Relaxed structures: In3AlGa2N6

One point defect at a time was put into In3AlGa2N6: N vacancy (next to 1 Ga and 3 In); Ga-on-In antisite. The perfect cell has 36 atoms. Its lattice was held, and the atoms relaxed.

A neutral N vacancy (next to 1 Ga and 3 In) in In3AlGa2N6 (P31m), 36-atom cell, relaxed in LDA (VASP):
{"group": "R3", "cell": {"a": 9.931, "c": 16.33}, "sites": [["Al", "9b", 0, 0.3331, 0.1683], ["Ga", "3a", 0, 0, 0.1604], ["Ga", "3a", 0, 0, 0.5037], ["Ga", "3a", 0, 0, 0.8339], ["Ga", "9b", 0.0001, 0.6662, 0.1681], ["In", "9b", 0.1001, 0.2023, 0.3339], ["In", "9b", 0.1092, 0.5537, 0.6667], ["In", "9b", 0.1096, 0.5536, 0.3351], ["N", "3a", 0, 0, 0.6202], ["N", "3a", 0, 0, 0.9512], ["N", "9b", 0.0029, 0.3295, 0.2825], ["N", "9b", 0.0031, 0.6735, 0.2856], ["N", "9b", 0.1081, 0.5503, 0.4672], ["N", "9b", 0.1082, 0.2236, 0.1333], ["N", "9b", 0.1084, 0.2245, 0.4678]]}

A neutral Ga-on-In antisite in In3AlGa2N6 (P31m), 36-atom cell, relaxed in LDA (VASP):
36
Lattice="4.9654 -2.8667 5.4434 4.9654 2.8667 -5.4434 0 5.7335 5.4434" pbc="T T T"
Ga 4.965 2.868 -2.692
N 4.96 2.864 -0.779
In 4.981 0.926 0.017
In 8.259 0.926 0.017
In 1.655 0.968 0.028
In 3.282 3.832 0.019
In 6.62 3.833 0.034
In 4.953 6.688 0.021
N 4.998 0.945 2.183
N 8.243 0.945 2.183
N 1.655 0.999 2.183
N 3.28 3.794 2.186
N 6.62 3.863 2.179
N 5.012 6.666 2.188
Al 6.62 -0.013 2.708
Ga 3.295 5.743 2.707
Ga 3.311 0.001 2.751
Al 1.655 2.867 2.756
Ga 4.984 2.878 2.779
Ga 8.257 2.878 2.779
Al 6.62 5.711 2.779
N 6.62 -0.013 4.572
N 1.655 2.871 4.615
N 3.3 5.738 4.626
N 3.316 -0.002 4.664
N 5.08 2.933 4.718
N 8.161 2.933 4.718
N 6.62 5.598 4.663
Ga 6.62 3.834 5.429
In 4.994 0.966 5.462
In 3.323 3.821 5.464
N 6.62 3.867 7.449
N 4.996 0.927 7.629
N 3.263 3.799 7.631
Ga 4.98 2.876 8.151
N 4.976 2.871 10.069
